Relaxed structures: La5SnGe2

One point defect at a time was put into La5SnGe2: Sn vacancy; La vacancy (14-fold site). The perfect cell has 32 atoms. Its lattice was held, and the atoms relaxed.

La5SnGe2 (Fmmm), relaxed in r2SCAN:
{"group": "Fmmm", "cell": {"a": 11.851, "b": 11.851, "c": 14.27}, "sites": [["Ge", "8g", 0.1465, 0, 0.5], ["Ge", "8h", 0, 0.1464, 0], ["La", "8e", 0.25, 0.25, 0], ["La", "16m", 0, 0.1578, 0.36], ["La", "16n", 0.1581, 0, 0.14], ["Sn", "8f", 0.25, 0.25, 0.25]]}

La5SnGe2 (Fmmm), relaxed in PBEsol:
{"group": "Fmmm", "cell": {"a": 11.496, "b": 11.496, "c": 14.088}, "sites": [["Ge", "8g", 0.1247, 0, 0.5], ["Ge", "8h", 0, 0.1243, 0], ["La", "8e", 0.25, 0.25, 0], ["La", "16m", 0, 0.1722, 0.3563], ["La", "16n", 0.1719, 0, 0.1441], ["Sn", "8f", 0.25, 0.25, 0.25]]}

La5SnGe2 (Fmmm), relaxed in r2SCAN+SOC:
{"group": "Fmmm", "cell": {"a": 11.851, "b": 11.851, "c": 14.266}, "sites": [["Ge", "8g", 0.1465, 0, 0.5], ["Ge", "8h", 0, 0.1465, 0], ["La", "8e", 0.25, 0.25, 0], ["La", "16m", 0, 0.1578, 0.36], ["La", "16n", 0.1581, 0, 0.1401], ["Sn", "8f", 0.25, 0.25, 0.25]]}

A neutral Sn vacancy in La5SnGe2 (Fmmm), 32-atom cell, relaxed in r2SCAN:
{"group": "C222", "cell": {"a": 11.851, "b": 14.27, "c": 11.851}, "sites": [["Ge", "4k", 0.25, 0.25, 0.1001], ["Ge", "4k", 0.25, 0.25, 0.4022], ["Ge", "8l", 0.0992, 0.2478, 0.7528], ["La", "4g", 0, 0.2684, 0], ["La", "4h", 0, 0.236, 0.5], ["La", "8l", 0.0951, 0.3897, 0.2534], ["La", "8l", 0.1001, 0.1137, 0.2554], ["La", "8l", 0.2455, 0.3875, 0.903], ["La", "8l", 0.2469, 0.3892, 0.5982], ["Sn", "2b", 0, 0.5, 0], ["Sn", "2c", 0, 0.5, 0.5], ["Sn", "2d", 0, 0, 0.5]]}

A neutral Sn vacancy in La5SnGe2 (Fmmm), 32-atom cell, relaxed in PBEsol:
{"group": "C222", "cell": {"a": 11.496, "b": 14.088, "c": 11.496}, "sites": [["Ge", "4k", 0.25, 0.25, 0.1232], ["Ge", "4k", 0.25, 0.25, 0.377], ["Ge", "8l", 0.1238, 0.2497, 0.7523], ["La", "4g", 0, 0.2676, 0], ["La", "4h", 0, 0.2399, 0.5], ["La", "8l", 0.0796, 0.3932, 0.2508], ["La", "8l", 0.0804, 0.1067, 0.2499], ["La", "8l", 0.2488, 0.1061, 0.9205], ["La", "8l", 0.2496, 0.3935, 0.5815], ["Sn", "2b", 0, 0.5, 0], ["Sn", "2c", 0, 0.5, 0.5], ["Sn", "2d", 0, 0, 0.5]]}

A neutral Sn vacancy in La5SnGe2 (Fmmm), 32-atom cell, relaxed in r2SCAN+SOC:
{"group": "C222", "cell": {"a": 11.851, "b": 14.266, "c": 11.851}, "sites": [["Ge", "4k", 0.25, 0.25, 0.0999], ["Ge", "4k", 0.25, 0.25, 0.4025], ["Ge", "8l", 0.0993, 0.2477, 0.7529], ["La", "4g", 0, 0.2681, 0], ["La", "4h", 0, 0.2362, 0.5], ["La", "8l", 0.095, 0.3897, 0.2534], ["La", "8l", 0.1001, 0.1137, 0.2555], ["La", "8l", 0.2455, 0.3877, 0.9031], ["La", "8l", 0.2469, 0.3893, 0.5983], ["Sn", "2b", 0, 0.5, 0], ["Sn", "2c", 0, 0.5, 0.5], ["Sn", "2d", 0, 0, 0.5]]}

A neutral La vacancy (14-fold site) in La5SnGe2 (Fmmm), 32-atom cell, relaxed in r2SCAN:
{"group": "C2/m", "cell": {"a": 11.851, "b": 14.27, "c": 11.851, "beta": 90.0}, "sites": [["Ge", "4i", 0.1182, 0.5, 0.2502], ["Ge", "4i", 0.1191, 0, 0.7392], ["Ge", "4i", 0.2391, 0.5, 0.8794], ["Ge", "4i", 0.2498, 0.5, 0.6174], ["La", "2b", 0, 0.5, 0], ["La", "2c", 0, 0, 0.5], ["La", "2d", 0, 0.5, 0.5], ["La", "8j", 0.0805, 0.3571, 0.7497], ["La", "8j", 0.0815, 0.1356, 0.2365], ["La", "8j", 0.2374, 0.1362, 0.9196], ["La", "8j", 0.2499, 0.3581, 0.4176], ["Sn", "4g", 0, 0.2591, 0], ["Sn", "4h", 0, 0.2478, 0.5]]}

A neutral La vacancy (14-fold site) in La5SnGe2 (Fmmm), 32-atom cell, relaxed in PBEsol:
{"group": "C2/m", "cell": {"a": 11.496, "b": 14.088, "c": 11.496, "beta": 90.0}, "sites": [["Ge", "4i", 0.1289, 0.5, 0.2501], ["Ge", "4i", 0.133, 0, 0.7409], ["Ge", "4i", 0.2408, 0.5, 0.8666], ["Ge", "4i", 0.2495, 0.5, 0.6288], ["La", "2b", 0, 0.5, 0], ["La", "2c", 0, 0, 0.5], ["La", "2d", 0, 0.5, 0.5], ["La", "8j", 0.0743, 0.1379, 0.2396], ["La", "8j", 0.0746, 0.3537, 0.7478], ["La", "8j", 0.2398, 0.1385, 0.926], ["La", "8j", 0.248, 0.3548, 0.4253], ["Sn", "4g", 0, 0.2601, 0], ["Sn", "4h", 0, 0.2451, 0.5]]}

A neutral La vacancy (14-fold site) in La5SnGe2 (Fmmm), 32-atom cell, relaxed in r2SCAN+SOC:
{"group": "C2/m", "cell": {"a": 11.851, "b": 14.266, "c": 11.851, "beta": 90.0}, "sites": [["Ge", "4i", 0.1177, 0.5, 0.2502], ["Ge", "4i", 0.1186, 0, 0.7393], ["Ge", "4i", 0.2391, 0.5, 0.8798], ["Ge", "4i", 0.2498, 0.5, 0.617], ["La", "2b", 0, 0.5, 0], ["La", "2c", 0, 0, 0.5], ["La", "2d", 0, 0.5, 0.5], ["La", "8j", 0.0807, 0.3572, 0.7497], ["La", "8j", 0.0817, 0.1356, 0.2364], ["La", "8j", 0.2373, 0.1362, 0.9194], ["La", "8j", 0.25, 0.3581, 0.4173], ["Sn", "4g", 0, 0.2591, 0], ["Sn", "4h", 0, 0.2479, 0.5]]}
